Relaxed structures: AlGaAs2

One point defect at a time was put into AlGaAs2: Ga vacancy; Al-on-Ga antisite. The perfect cell has 64 atoms. Its lattice was held, and the atoms relaxed.

A neutral Al-on-Ga antisite in AlGaAs2 (P-4m2), 64-atom cell, relaxed in PBE:
{"group": "I-42m", "cell": {"a": 11.489, "c": 22.894}, "sites": [["Al", "2a", 0, 0, 0], ["Al", "16j", 0, 0.25, 0.625], ["Al", "16j", 0.0002, 0.2499, 0.875], ["As", "8i", 0.1246, 0.1246, 0.9373], ["As", "8i", 0.125, 0.125, 0.1871], ["As", "8i", 0.125, 0.125, 0.6871], ["As", "8i", 0.125, 0.125, 0.4371], ["As", "16j", 0.1249, 0.375, 0.0629], ["As", "16j", 0.125, 0.375, 0.8129], ["Ga", "2b", 0, 0, 0.5], ["Ga", "4c", 0, 0.5, 0], ["Ga", "4d", 0, 0.5, 0.25], ["Ga", "4e", 0, 0, 0.25], ["Ga", "8i", 0.25, 0.25, 0.25], ["Ga", "8i", 0.25, 0.25, 0]]}
